Relaxed structures from a DFT study of vanadium (V, which isn't a vacancy) on Zr's site in ZrO2 (P21/c)

They can include metastable forms and reference structures, such as a clean host or a free molecule. Learned potentials proposed many of the starting structures, and made any amorphous part.

A periodic cell (O96VZr47, atomic moments summing to 0.9 μB), relaxed in r2SCAN:
144
Lattice="-4.2916 10.4506 -5.2504 -4.2916 -10.4506 -5.2504 -6.8758 0 10.5295" pbc="T T T"
V -7.582 0.289 -8.926
O -9.164 1.296 -8.035
O -8.759 -1.347 -7.745
O -6.923 -4.354 -7.054
O -6.929 0.871 -7.143
Zr -10.315 -0.224 -6.788
Zr -8.109 -2.825 -6.351
Zr -8.106 2.391 -6.368
O -6.375 -1.732 -6.061
O -6.368 3.47 -6.073
O -4.523 -9.171 -5.354
O -4.535 -3.958 -5.362
O -9.674 1.278 -5.377
O -4.539 1.26 -5.372
O -4.525 6.503 -5.361
O -9.199 -1.268 -5.12
O -7.335 1.708 -4.465
O -7.353 -3.481 -4.422
O -7.335 6.971 -4.418
Zr -5.601 -7.648 -4.144
Zr -10.774 -2.393 -4.134
Zr -5.622 -2.396 -4.135
Zr -5.622 2.823 -4.146
Zr -5.569 8.103 -4.128
Zr -8.529 -5.008 -3.714
Zr -3.391 -5.006 -3.726
Zr -8.537 0.216 -3.72
Zr -3.378 0.21 -3.716
Zr -3.39 5.441 -3.72
Zr -8.528 5.455 -3.718
O -6.8 -6.101 -3.434
O -11.962 -0.872 -3.421
O -6.804 -0.874 -3.428
O -6.808 4.34 -3.434
O -10.113 -3.881 -2.72
O -4.953 -3.885 -2.73
O -10.11 1.344 -2.732
O -4.956 1.339 -2.734
O -4.956 6.567 -2.73
O -4.484 -6.584 -2.503
O -9.633 -1.342 -2.492
O -4.473 -1.348 -2.494
O -9.64 3.882 -2.487
O -4.478 3.878 -2.504
O -7.787 -4.352 -1.789
O -2.63 -4.361 -1.803
O -12.939 0.877 -1.782
O -7.784 0.879 -1.801
O -2.628 0.868 -1.796
O -7.786 6.094 -1.792
Zr -6.052 -5.441 -1.515
Zr -11.209 -0.216 -1.506
Zr -6.052 -0.22 -1.51
Zr -6.051 5.006 -1.512
Zr -8.975 -2.83 -1.08
Zr -3.794 -2.83 -1.075
Zr -8.972 2.396 -1.085
Zr -3.811 2.391 -1.094
Zr -8.968 7.62 -1.084
O -7.24 -6.956 -0.797
O -12.384 -1.745 -0.793
O -7.243 -1.737 -0.797
O -2.051 -1.739 -0.802
O -7.242 3.487 -0.8
O -2.075 3.475 -0.813
O -7.233 8.716 -0.804
O -5.383 -3.952 -0.1
O -10.56 -3.946 -0.086
O -10.559 1.272 -0.092
O -5.392 1.27 -0.103
O -10.548 6.489 -0.095
O -5.39 6.494 -0.104
O -10.069 -6.487 0.136
O -4.905 -6.493 0.123
O -10.073 -1.263 0.142
O -4.909 -1.268 0.131
O -10.081 3.948 0.15
O -4.909 3.956 0.128
O -8.216 -8.71 0.833
O -13.371 -3.491 0.847
O -8.22 -3.489 0.839
O -8.222 1.74 0.835
O -3.058 1.739 0.826
O -8.219 6.969 0.836
O -13.44 1.666 0.894
Zr -6.483 -7.613 1.114
Zr -11.673 -2.381 1.121
Zr -6.485 -2.397 1.12
Zr -11.642 2.827 1.143
Zr -6.486 2.834 1.118
Zr -9.405 0.22 1.542
Zr -4.245 0.223 1.541
Zr -9.405 5.452 1.549
Zr -9.411 -5.003 1.55
O -7.68 -6.105 1.842
O -12.952 -0.854 1.817
O -7.68 -0.877 1.83
O -2.524 -0.877 1.823
O -12.837 4.328 1.843
O -7.674 4.357 1.829
O -10.984 -3.873 2.536
O -5.827 -3.885 2.531
O -10.991 1.341 2.529
O -5.826 1.343 2.529
O -10.986 6.571 2.539
O -10.499 -6.576 2.769
O -10.562 -1.333 2.752
O -5.347 -1.343 2.759
O -10.502 3.873 2.761
O -5.344 3.883 2.756
O -10.492 9.11 2.773
O -3.475 0.892 3.444
O -8.662 -4.361 3.476
O -8.661 0.864 3.465
O -8.658 6.104 3.469
Zr -6.921 -0.22 3.749
Zr -6.922 5.013 3.747
Zr -6.93 -5.456 3.757
Zr -12.073 -5.447 3.759
Zr -12.09 -0.215 3.751
Zr -12.067 5.008 3.761
Zr -9.86 -8.075 4.175
Zr -9.846 -2.829 4.176
Zr -9.837 2.389 4.176
Zr -4.675 2.394 4.164
Zr -9.841 7.64 4.188
O -8.122 -6.992 4.496
O -8.114 -1.74 4.455
O -8.106 3.482 4.455
O -6.254 1.269 5.155
O -10.918 -6.493 5.399
O -10.926 -1.273 5.398
O -5.78 -1.268 5.389
O -10.93 3.958 5.396
O -10.871 9.248 5.444
O -9.085 -3.489 6.094
O -9.085 1.741 6.094
Zr -7.354 -2.392 6.381
Zr -7.349 2.833 6.374
Zr -5.109 0.22 6.797
O -8.525 -0.874 7.096
O -8.531 4.353 7.087
O -6.686 1.345 7.787
Zr -7.751 -0.209 9.043

A periodic cell (O48VZr23, charge +1), relaxed in HSE06:
72
Lattice="6.0144 -5.2253 -5.2696 6.0144 5.2253 -5.2696 3.4302 0 10.5104" pbc="T T T"
O 8.59 0.938 -7.148
Zr 10.254 -0.284 -6.798
Zr 7.407 2.373 -6.403
O 9.019 -1.735 -5.971
O 10.922 1.297 -5.458
O 6.234 -1.201 -5.164
O 11.369 -1.267 -5.101
O 6.261 4.317 -4.877
O 8.143 1.704 -4.487
O 7.958 -3.761 -4.436
Zr 9.859 2.79 -4.212
Zr 9.883 -2.377 -4.142
Zr 4.714 2.883 -4.109
Zr 6.927 0.222 -3.754
Zr 12.101 0.224 -3.757
O 8.6 -0.988 -3.405
O 5.527 -4.021 -2.904
O 5.374 1.274 -2.781
O 10.51 1.319 -2.81
O 5.792 -1.407 -2.535
O 10.977 -1.357 -2.515
O 5.732 3.772 -2.407
O 7.679 -4.396 -1.901
O 7.712 0.887 -1.865
O 12.838 0.945 -1.903
O 2.544 0.932 -1.844
Zr 4.238 -0.228 -1.554
Zr 9.408 -0.236 -1.545
Zr 14.559 -0.134 -1.518
Zr 6.491 -2.853 -1.17
Zr 6.512 2.346 -1.103
O 8.196 -1.736 -0.822
O 8.194 3.519 -0.777
O 3.031 -1.677 -0.738
O 10.088 1.272 -0.161
O 4.913 1.27 -0.131
O 5.393 -1.283 0.103
O 10.526 -1.271 0.102
O 7.276 -3.557 0.707
O 12.438 1.677 0.733
O 7.259 1.696 0.789
Zr 8.947 -2.388 1.06
Zr 8.952 2.845 1.123
Zr 6.048 0.217 1.507
Zr 11.211 0.229 1.484
V 1.121 0.218 1.619
O 7.732 -0.931 1.85
O 12.863 -0.955 1.887
O 2.45 -0.891 1.86
O 7.767 4.322 1.867
O 9.684 -3.881 2.397
O 4.461 1.321 2.478
O 9.664 1.335 2.468
O 4.854 -1.349 2.726
O 10.073 -1.329 2.722
O 10.086 3.894 2.834
O 6.83 0.943 3.381
Zr 8.513 -0.191 3.723
Zr 3.406 -0.224 3.786
Zr 10.724 -2.804 4.04
Zr 5.627 -2.828 4.152
Zr 5.682 2.413 4.171
O 7.259 -1.61 4.495
O 7.408 3.571 4.524
O 9.079 -3.696 4.872
O 4.108 1.271 5.089
O 9.247 1.376 5.103
O 4.501 -1.271 5.412
O 6.442 1.718 6.036
Zr 8.14 -2.428 6.302
Zr 5.247 0.225 6.772
O 6.889 -0.949 7.126

A periodic cell (O48VZr23, net moment 1 μB), relaxed in HSE06:
72
Lattice="6.0144 -5.2253 -5.2696 6.0144 5.2253 -5.2696 3.4302 0 10.5104" pbc="T T T"
O 8.558 0.912 -7.112
Zr 10.269 -0.24 -6.813
Zr 7.33 -2.849 -6.384
Zr 7.35 2.411 -6.363
O 9.046 -1.745 -6.025
O 10.935 1.281 -5.429
O 6.239 -1.263 -5.142
O 11.38 -1.272 -5.129
O 6.29 4.032 -5.082
O 8.123 1.708 -4.475
O 8.033 -3.591 -4.427
Zr 9.834 -2.39 -4.155
Zr 9.8 2.847 -4.188
Zr 4.73 2.893 -4.145
Zr 6.917 0.221 -3.743
Zr 12.085 0.224 -3.744
O 8.619 -0.925 -3.425
O 5.448 -3.948 -2.823
O 5.364 1.332 -2.768
O 10.508 1.344 -2.787
O 5.804 -1.368 -2.516
O 10.962 -1.346 -2.513
O 5.8 3.864 -2.477
O 7.681 -4.33 -1.95
O 7.69 0.893 -1.85
O 12.846 0.914 -1.866
O 2.537 0.896 -1.835
Zr 4.243 -0.223 -1.545
Zr 9.396 -0.225 -1.539
Zr 14.58 -0.205 -1.517
Zr 6.481 -2.846 -1.138
Zr 6.487 2.391 -1.117
O 3.06 -1.722 -0.794
O 8.199 -1.729 -0.814
O 8.195 3.524 -0.805
O 4.911 1.273 -0.134
O 10.076 1.272 -0.146
O 5.378 -1.269 0.116
O 10.526 -1.27 0.116
O 7.275 -3.547 0.731
O 7.253 1.718 0.782
O 12.413 1.705 0.763
Zr 8.962 -2.393 1.078
Zr 8.962 2.849 1.096
Zr 6.058 0.229 1.506
Zr 11.212 0.228 1.521
V 1.033 0.311 1.58
O 2.483 -0.857 1.804
O 7.753 -0.912 1.826
O 12.905 -0.911 1.84
O 7.77 4.324 1.841
O 9.656 -3.883 2.474
O 4.485 1.339 2.486
O 9.643 1.346 2.487
O 4.874 -1.336 2.728
O 10.089 -1.343 2.745
O 10.104 3.889 2.754
O 6.819 0.897 3.406
Zr 3.366 -0.214 3.715
Zr 8.531 -0.219 3.721
Zr 5.623 -2.837 4.15
Zr 5.653 2.395 4.168
O 7.332 -1.712 4.453
O 7.369 3.527 4.475
O 9.215 -3.922 5.103
O 4.066 1.27 5.109
O 9.224 1.29 5.117
O 4.519 -1.269 5.381
O 6.409 1.727 6.042
Zr 8.129 -2.429 6.336
Zr 5.226 0.227 6.77
O 6.915 -0.909 7.082

A periodic cell (O48VZr23, charge -1, net moment 2 μB), relaxed in HSE06:
72
Lattice="6.0144 -5.2253 -5.2696 6.0144 5.2253 -5.2696 3.4302 0 10.5104" pbc="T T T"
O 8.532 0.884 -7.091
Zr 10.282 -0.209 -6.816
Zr 7.34 2.412 -6.359
Zr 7.358 -2.87 -6.332
O 9.069 -1.736 -6.074
O 10.937 1.269 -5.394
O 11.393 -1.27 -5.154
O 6.244 -1.265 -5.137
O 6.257 3.974 -5.15
O 8.101 -3.515 -4.467
O 8.103 1.731 -4.466
Zr 9.779 -2.417 -4.18
Zr 9.799 2.868 -4.166
Zr 6.916 0.227 -3.743
Zr 12.066 0.217 -3.744
O 8.637 -0.874 -3.443
O 5.343 -3.899 -2.753
O 5.355 1.348 -2.764
O 10.504 1.353 -2.767
O 5.82 -1.351 -2.515
O 10.959 -1.34 -2.513
O 5.815 3.884 -2.517
O 7.675 -4.322 -1.902
O 2.54 0.878 -1.846
O 7.676 0.888 -1.836
O 12.835 0.894 -1.85
Zr 4.248 -0.226 -1.541
Zr 9.394 -0.221 -1.54
Zr 14.577 -0.208 -1.527
Zr 6.488 -2.862 -1.132
Zr 6.482 2.41 -1.121
O 3.071 -1.743 -0.819
O 8.209 -1.731 -0.815
O 8.205 3.509 -0.812
O 4.928 1.269 -0.14
O 10.071 1.269 -0.137
O 5.383 -1.265 0.114
O 10.532 -1.268 0.116
O 7.263 -3.524 0.769
O 7.252 1.73 0.786
O 12.392 1.727 0.786
Zr 8.97 -2.4 1.086
Zr 8.967 2.85 1.087
Zr 6.062 0.227 1.51
Zr 11.209 0.221 1.526
V 0.918 0.225 1.595
O 2.599 -0.869 1.805
O 7.772 -0.897 1.814
O 12.918 -0.891 1.814
O 7.772 4.333 1.829
O 9.654 -3.891 2.489
O 4.504 1.346 2.492
O 9.638 1.35 2.492
O 10.095 -1.351 2.746
O 4.938 -1.335 2.742
O 10.11 3.884 2.731
O 6.825 0.889 3.414
Zr 3.352 -0.207 3.683
Zr 8.54 -0.232 3.723
Zr 5.626 -2.831 4.154
Zr 5.638 2.393 4.154
O 7.348 -1.732 4.443
O 7.348 3.516 4.452
O 9.2 -3.949 5.135
O 4.062 1.273 5.117
O 9.212 1.269 5.118
O 4.521 -1.266 5.371
O 6.401 1.733 6.042
Zr 8.137 -2.436 6.35
Zr 8.148 2.88 6.344
Zr 5.222 0.223 6.764
O 6.93 -0.895 7.067

A periodic cell (O48VZr23, charge -2, net moment 3 μB), relaxed in HSE06:
72
Lattice="6.0144 -5.2253 -5.2696 6.0144 5.2253 -5.2696 3.4302 0 10.5104" pbc="T T T"
O 8.511 0.869 -7.08
Zr 10.279 -0.206 -6.821
Zr 7.335 2.428 -6.361
Zr 7.352 -2.88 -6.335
O 9.071 -1.729 -6.084
O 10.949 1.249 -5.385
O 11.395 -1.276 -5.151
O 6.214 3.955 -5.211
O 6.246 -1.244 -5.141
O 8.077 -3.472 -4.476
O 8.094 1.747 -4.461
Zr 9.752 -2.424 -4.195
Zr 9.835 2.849 -4.167
Zr 6.917 0.232 -3.747
Zr 12.059 0.21 -3.746
O 8.642 -0.859 -3.447
O 5.354 1.334 -2.774
O 10.491 1.347 -2.762
O 5.279 -3.866 -2.715
O 5.842 -1.346 -2.523
O 10.952 -1.339 -2.512
O 5.782 3.832 -2.49
O 12.809 0.88 -1.854
O 2.541 0.869 -1.849
O 7.672 0.884 -1.831
O 7.715 -4.321 -1.749
Zr 4.251 -0.241 -1.552
Zr 9.394 -0.219 -1.54
Zr 14.574 -0.195 -1.543
Zr 6.49 -2.862 -1.131
Zr 6.471 2.394 -1.112
O 3.077 -1.75 -0.825
O 8.216 -1.724 -0.813
O 8.207 3.485 -0.815
O 4.921 1.258 -0.143
O 10.067 1.272 -0.135
O 5.394 -1.266 0.105
O 10.532 -1.261 0.12
O 7.236 -3.484 0.818
O 7.245 1.728 0.796
O 12.386 1.732 0.791
Zr 8.968 -2.4 1.085
Zr 8.963 2.845 1.083
Zr 6.058 0.218 1.515
Zr 11.209 0.227 1.53
V 0.967 0.131 1.727
O 2.725 -0.914 1.84
O 7.789 -0.877 1.81
O 12.916 -0.883 1.805
O 7.772 4.34 1.812
O 9.674 -3.905 2.44
O 4.503 1.339 2.488
O 9.634 1.354 2.491
O 10.088 -1.357 2.745
O 10.116 3.884 2.708
O 5.021 -1.351 2.751
O 6.83 0.906 3.409
Zr 3.374 -0.225 3.697
Zr 8.536 -0.229 3.724
Zr 5.637 2.401 4.144
Zr 5.641 -2.834 4.155
O 7.317 3.537 4.446
O 7.32 -1.69 4.451
O 9.075 -3.825 4.964
O 4.088 1.279 5.115
O 9.208 1.275 5.114
O 4.514 -1.265 5.364
O 6.414 1.731 6.033
Zr 8.158 -2.455 6.345
Zr 8.144 2.89 6.327
Zr 5.236 0.221 6.754
O 6.941 -0.901 7.065

A periodic cell (O48VZr23, charge -3, net moment 2 μB), relaxed in HSE06:
72
Lattice="6.0144 -5.2253 -5.2696 6.0144 5.2253 -5.2696 3.4302 0 10.5104" pbc="T T T"
O 8.476 0.819 -7.06
Zr 10.306 -0.218 -6.829
Zr 7.331 2.4 -6.377
Zr 7.38 -2.906 -6.312
O 9.073 -1.744 -6.079
O 10.944 1.249 -5.34
O 11.419 -1.274 -5.152
O 6.275 3.88 -5.25
O 6.257 -1.27 -5.143
O 8.104 -3.461 -4.474
O 8.086 1.735 -4.458
Zr 4.751 -2.485 -4.154
Zr 9.759 -2.416 -4.208
Zr 9.79 2.876 -4.162
Zr 6.911 0.218 -3.752
V 6.738 -4.958 -3.682
Zr 12.051 0.221 -3.736
O 8.651 -0.854 -3.442
O 5.36 1.329 -2.776
O 10.489 1.359 -2.747
O 5.115 -3.844 -2.615
O 5.851 -1.335 -2.513
O 10.961 -1.329 -2.499
O 5.822 3.828 -2.523
O 2.555 0.856 -1.861
O 12.831 0.903 -1.86
O 7.621 -4.333 -1.834
O 7.676 0.889 -1.836
Zr 4.255 -0.251 -1.56
Zr 9.386 -0.223 -1.534
Zr 14.589 -0.214 -1.54
Zr 6.466 -2.872 -1.128
Zr 6.459 2.397 -1.129
O 3.08 -1.771 -0.838
O 8.207 -1.729 -0.811
O 8.193 3.499 -0.814
O 4.923 1.258 -0.153
O 10.055 1.268 -0.137
O 5.377 -1.26 0.116
O 10.522 -1.269 0.125
O 7.262 -3.516 0.797
O 7.248 1.717 0.787
O 12.38 1.708 0.784
Zr 8.971 -2.41 1.09
Zr 8.967 2.849 1.072
Zr 6.049 0.225 1.512
Zr 11.21 0.212 1.55
O 2.623 -0.883 1.806
O 7.764 -0.899 1.812
O 12.883 -0.909 1.835
O 7.766 4.323 1.827
O 9.674 -3.92 2.458
O 4.496 1.348 2.485
O 9.613 1.349 2.487
O 10.069 -1.377 2.748
O 4.963 -1.339 2.741
O 10.123 3.874 2.689
O 6.826 0.902 3.406
Zr 3.304 -0.207 3.636
Zr 8.539 -0.252 3.731
Zr 5.625 -2.832 4.162
Zr 5.634 2.393 4.156
O 7.321 -1.705 4.447
O 7.313 3.558 4.46
O 9.092 -3.882 5.039
O 9.203 1.244 5.113
O 4.062 1.278 5.101
O 4.511 -1.266 5.355
O 6.406 1.733 6.027
Zr 8.179 2.929 6.33
Zr 5.247 0.215 6.742
O 6.948 -0.901 7.055

A periodic cell (O48VZr23, charge -3, net moment 2 μB), relaxed in HSE06:
72
Lattice="6.0144 -5.2253 -5.2696 6.0144 5.2253 -5.2696 3.4302 0 10.5104" pbc="T T T"
O 8.509 0.866 -7.075
Zr 10.277 -0.207 -6.825
Zr 7.327 2.423 -6.36
Zr 7.347 -2.879 -6.34
O 9.073 -1.735 -6.093
O 10.942 1.247 -5.396
O 11.396 -1.273 -5.156
O 6.213 3.955 -5.205
O 6.251 -1.246 -5.139
O 8.076 -3.464 -4.47
O 8.093 1.754 -4.453
Zr 9.76 -2.415 -4.197
Zr 9.847 2.848 -4.166
Zr 6.915 0.231 -3.745
Zr 12.06 0.214 -3.748
O 8.645 -0.853 -3.454
O 5.352 1.335 -2.772
O 10.489 1.345 -2.768
O 5.281 -3.867 -2.722
O 5.844 -1.349 -2.527
O 10.956 -1.34 -2.518
O 5.785 3.83 -2.489
O 2.537 0.86 -1.839
O 7.664 0.87 -1.823
O 12.795 0.856 -1.84
O 7.709 -4.34 -1.732
Zr 4.256 -0.242 -1.556
Zr 9.403 -0.219 -1.535
Zr 14.567 -0.195 -1.547
Zr 6.496 -2.864 -1.129
Zr 6.477 2.389 -1.103
O 3.077 -1.753 -0.83
O 8.228 -1.741 -0.827
O 8.218 3.462 -0.828
O 4.91 1.254 -0.144
O 10.051 1.267 -0.127
O 5.396 -1.266 0.094
O 10.54 -1.258 0.112
O 7.223 -3.463 0.829
O 7.235 1.743 0.809
O 12.375 1.75 0.802
Zr 8.976 -2.397 1.09
Zr 8.968 2.845 1.084
Zr 6.055 0.219 1.52
Zr 11.19 0.232 1.531
V 0.973 0.134 1.734
O 2.734 -0.908 1.831
O 7.809 -0.853 1.794
O 12.926 -0.866 1.791
O 7.784 4.365 1.795
O 9.671 -3.907 2.448
O 4.49 1.355 2.486
O 9.617 1.357 2.51
O 5.044 -1.35 2.728
O 10.108 -1.364 2.743
O 10.12 3.885 2.718
O 6.81 0.884 3.427
Zr 3.397 -0.238 3.701
Zr 8.537 -0.233 3.719
Zr 5.63 2.397 4.143
Zr 5.627 -2.832 4.155
O 7.325 -1.701 4.44
O 7.337 3.512 4.43
O 9.072 -3.825 4.967
O 4.078 1.277 5.122
O 9.206 1.276 5.127
O 4.525 -1.26 5.369
O 6.399 1.748 6.048
Zr 8.148 -2.449 6.336
Zr 8.138 2.885 6.329
Zr 5.228 0.223 6.749
O 6.945 -0.887 7.057

A periodic cell (O48VZr23, charge +1), relaxed in DD-RSH-CAM:
72
Lattice="6.0144 -5.2253 -5.2696 6.0144 5.2253 -5.2696 3.4302 0 10.5104" pbc="T T T"
O 8.604 0.933 -7.168
Zr 10.248 -0.301 -6.783
Zr 7.425 2.352 -6.424
O 9.009 -1.739 -5.952
O 10.938 1.296 -5.477
O 6.216 -1.188 -5.157
O 11.35 -1.27 -5.079
O 6.253 4.383 -4.817
O 8.157 1.684 -4.515
O 7.936 -3.783 -4.449
Zr 9.845 2.798 -4.208
Zr 9.877 -2.377 -4.134
Zr 4.711 2.884 -4.101
Zr 6.935 0.224 -3.76
Zr 12.098 0.231 -3.763
O 8.594 -0.999 -3.39
O 5.564 -4.027 -2.93
O 5.386 1.263 -2.794
O 10.517 1.32 -2.826
O 5.776 -1.415 -2.524
O 10.965 -1.358 -2.501
O 5.711 3.756 -2.379
O 7.689 -4.391 -1.912
O 2.551 0.938 -1.862
O 7.721 0.897 -1.882
O 12.833 0.951 -1.916
Zr 4.234 -0.234 -1.557
Zr 9.404 -0.237 -1.547
Zr 14.546 -0.127 -1.521
Zr 6.497 -2.858 -1.172
Zr 6.52 2.337 -1.101
O 8.188 -1.724 -0.804
O 8.184 3.526 -0.755
O 3.026 -1.678 -0.735
O 10.105 1.267 -0.174
O 4.925 1.268 -0.14
O 5.376 -1.285 0.115
O 10.516 -1.272 0.111
O 7.283 -3.563 0.698
O 12.449 1.669 0.719
O 7.269 1.681 0.776
Zr 8.942 -2.386 1.06
Zr 8.942 2.85 1.129
Zr 6.048 0.216 1.507
Zr 11.221 0.225 1.478
V 1.121 0.226 1.63
O 12.859 -0.969 1.905
O 2.452 -0.891 1.878
O 7.727 -0.938 1.866
O 7.756 4.319 1.883
O 9.699 -3.885 2.38
O 9.684 1.33 2.45
O 4.477 1.32 2.465
O 4.847 -1.347 2.741
O 10.062 -1.332 2.728
O 10.068 3.89 2.856
O 6.843 0.959 3.366
Zr 8.51 -0.189 3.72
Zr 3.398 -0.23 3.785
Zr 10.727 -2.81 4.032
Zr 5.628 -2.827 4.152
Zr 5.69 2.413 4.172
O 7.247 -1.595 4.507
O 7.413 3.585 4.549
O 9.068 -3.668 4.832
O 4.128 1.272 5.075
O 9.263 1.397 5.09
O 4.483 -1.274 5.426
O 6.454 1.713 6.026
Zr 8.139 -2.423 6.294
Zr 5.253 0.228 6.764
O 6.88 -0.958 7.137

A periodic cell (O48VZr23, charge -1, net moment 2 μB), relaxed in DD-RSH-CAM:
72
Lattice="6.0144 -5.2253 -5.2696 6.0144 5.2253 -5.2696 3.4302 0 10.5104" pbc="T T T"
O 8.552 0.912 -7.123
Zr 10.274 -0.214 -6.814
Zr 7.347 2.408 -6.365
Zr 7.365 -2.87 -6.338
O 9.051 -1.708 -6.047
O 10.961 1.268 -5.415
O 6.226 -1.267 -5.123
O 11.379 -1.272 -5.141
O 6.232 3.969 -5.138
O 8.12 -3.538 -4.5
O 8.122 1.705 -4.495
Zr 9.778 -2.411 -4.182
Zr 9.8 2.868 -4.163
Zr 6.923 0.227 -3.745
Zr 12.072 0.219 -3.747
O 8.617 -0.905 -3.413
O 5.364 -3.906 -2.768
O 5.375 1.345 -2.781
O 10.521 1.35 -2.783
O 5.804 -1.35 -2.501
O 10.943 -1.337 -2.497
O 5.796 3.882 -2.502
O 7.702 -4.289 -1.922
O 2.558 0.902 -1.872
O 7.697 0.919 -1.868
O 12.852 0.923 -1.88
Zr 4.244 -0.232 -1.539
Zr 9.389 -0.224 -1.538
Zr 14.568 -0.209 -1.525
Zr 6.496 -2.861 -1.136
Zr 6.486 2.401 -1.119
O 3.05 -1.714 -0.787
O 8.191 -1.701 -0.785
O 8.184 3.537 -0.783
O 4.943 1.27 -0.155
O 10.088 1.271 -0.154
O 5.362 -1.264 0.132
O 10.514 -1.27 0.132
O 7.28 -3.55 0.742
O 7.27 1.702 0.758
O 12.412 1.698 0.755
Zr 8.963 -2.395 1.09
Zr 8.96 2.851 1.091
Zr 6.067 0.23 1.507
Zr 11.213 0.225 1.522
V 0.927 0.223 1.594
O 2.589 -0.9 1.841
O 7.752 -0.923 1.845
O 12.902 -0.913 1.839
O 7.753 4.307 1.857
O 9.67 -3.895 2.473
O 4.518 1.343 2.476
O 9.655 1.348 2.477
O 10.09 3.887 2.749
O 4.924 -1.334 2.759
O 10.076 -1.346 2.759
O 6.843 0.917 3.385
Zr 3.35 -0.211 3.689
Zr 8.533 -0.234 3.725
Zr 5.643 2.39 4.15
Zr 5.631 -2.834 4.151
O 7.327 -1.703 4.474
O 7.326 3.545 4.482
O 9.209 -3.935 5.109
O 4.08 1.278 5.104
O 9.231 1.273 5.104
O 4.504 -1.272 5.392
O 6.416 1.703 6.012
Zr 8.134 2.88 6.347
Zr 8.132 -2.434 6.353
Zr 5.226 0.225 6.764
O 6.91 -0.924 7.098

A periodic cell (O48VZr23, charge -2, net moment 3 μB), relaxed in DD-RSH-CAM:
72
Lattice="6.0144 -5.2253 -5.2696 6.0144 5.2253 -5.2696 3.4302 0 10.5104" pbc="T T T"
O 8.528 0.895 -7.11
Zr 10.274 -0.206 -6.82
Zr 7.337 2.423 -6.365
Zr 7.358 -2.879 -6.339
O 9.054 -1.699 -6.059
O 10.969 1.248 -5.398
O 6.192 3.943 -5.205
O 11.381 -1.279 -5.138
O 6.229 -1.246 -5.127
O 8.097 -3.482 -4.509
O 8.112 1.72 -4.49
Zr 9.751 -2.417 -4.194
Zr 9.833 2.848 -4.165
Zr 6.92 0.234 -3.749
Zr 12.065 0.213 -3.748
O 8.624 -0.885 -3.419
O 5.369 1.33 -2.788
O 10.507 1.343 -2.777
O 5.293 -3.862 -2.723
O 5.828 -1.341 -2.509
O 10.938 -1.335 -2.498
O 5.761 3.831 -2.478
O 2.557 0.892 -1.874
O 7.691 0.911 -1.859
O 12.827 0.904 -1.879
O 7.738 -4.293 -1.777
Zr 4.248 -0.246 -1.548
Zr 9.391 -0.222 -1.537
Zr 14.568 -0.2 -1.54
Zr 6.498 -2.865 -1.133
Zr 6.476 2.39 -1.115
O 3.057 -1.726 -0.798
O 8.199 -1.698 -0.784
O 8.188 3.512 -0.785
O 4.937 1.26 -0.157
O 10.082 1.275 -0.151
O 5.377 -1.268 0.121
O 10.516 -1.262 0.135
O 7.255 -3.509 0.793
O 7.262 1.702 0.769
O 12.404 1.708 0.765
Zr 8.965 -2.396 1.089
Zr 8.959 2.847 1.086
Zr 6.061 0.219 1.513
Zr 11.212 0.232 1.525
V 0.971 0.126 1.715
O 7.77 -0.903 1.839
O 12.902 -0.902 1.827
O 7.755 4.315 1.84
O 2.715 -0.949 1.876
O 9.688 -3.907 2.427
O 4.518 1.336 2.474
O 9.649 1.351 2.476
O 10.099 3.886 2.721
O 10.073 -1.352 2.757
O 5.011 -1.348 2.768
O 6.845 0.929 3.384
Zr 3.373 -0.228 3.702
Zr 8.531 -0.232 3.727
Zr 5.639 2.4 4.14
Zr 5.647 -2.836 4.153
O 7.307 -1.669 4.477
O 7.294 3.562 4.475
O 9.086 -3.819 4.951
O 4.104 1.282 5.102
O 9.223 1.274 5.101
O 4.5 -1.268 5.379
O 6.428 1.706 6.007
Zr 8.154 -2.452 6.348
Zr 8.135 2.887 6.329
Zr 5.238 0.222 6.753
O 6.923 -0.924 7.093

A periodic cell (O48VZr23, charge -3, net moment 2 μB), relaxed in DD-RSH-CAM:
72
Lattice="6.0144 -5.2253 -5.2696 6.0144 5.2253 -5.2696 3.4302 0 10.5104" pbc="T T T"
O 8.474 0.841 -7.086
Zr 10.298 -0.21 -6.826
Zr 7.331 2.399 -6.37
Zr 7.388 -2.896 -6.316
O 9.062 -1.718 -6.068
O 10.962 1.25 -5.339
O 6.21 3.888 -5.232
O 6.256 -1.277 -5.139
O 11.404 -1.275 -5.142
O 8.144 -3.474 -4.518
O 8.093 1.718 -4.481
Zr 4.77 -2.505 -4.15
Zr 9.77 -2.408 -4.209
Zr 9.788 2.872 -4.155
Zr 6.912 0.213 -3.755
V 6.764 -4.893 -3.672
Zr 12.057 0.229 -3.739
O 8.639 -0.872 -3.425
O 5.369 1.322 -2.795
O 10.501 1.358 -2.756
O 5.096 -3.847 -2.601
O 5.842 -1.318 -2.498
O 10.943 -1.331 -2.495
O 5.766 3.819 -2.507
O 2.566 0.882 -1.881
O 7.689 0.911 -1.861
O 12.837 0.91 -1.878
O 7.666 -4.293 -1.823
Zr 4.245 -0.258 -1.558
Zr 9.382 -0.224 -1.536
Zr 14.58 -0.224 -1.541
Zr 6.472 -2.869 -1.138
Zr 6.468 2.393 -1.133
O 3.054 -1.749 -0.81
O 8.19 -1.697 -0.786
O 8.18 3.514 -0.795
O 4.948 1.263 -0.17
O 10.07 1.269 -0.149
O 5.354 -1.262 0.128
O 10.509 -1.271 0.13
O 7.27 -3.523 0.788
O 7.262 1.699 0.766
O 12.394 1.686 0.76
Zr 8.968 -2.409 1.089
Zr 8.959 2.846 1.074
Zr 6.058 0.221 1.51
Zr 11.212 0.221 1.535
O 2.63 -0.909 1.841
O 7.756 -0.913 1.832
O 12.881 -0.921 1.833
O 7.758 4.307 1.846
O 9.688 -3.923 2.446
O 4.516 1.345 2.468
O 9.629 1.353 2.47
O 10.057 -1.375 2.749
O 10.112 3.876 2.706
O 4.968 -1.339 2.758
O 6.84 0.916 3.386
Zr 3.305 -0.21 3.643
Zr 8.531 -0.26 3.73
Zr 5.636 2.388 4.144
Zr 5.637 -2.832 4.162
O 7.317 -1.694 4.468
O 7.281 3.566 4.473
O 9.113 -3.9 5.025
O 9.214 1.236 5.098
O 4.084 1.28 5.094
O 4.495 -1.273 5.37
O 6.422 1.705 6.007
Zr 8.144 2.901 6.335
Zr 5.247 0.203 6.747
O 6.935 -0.922 7.084
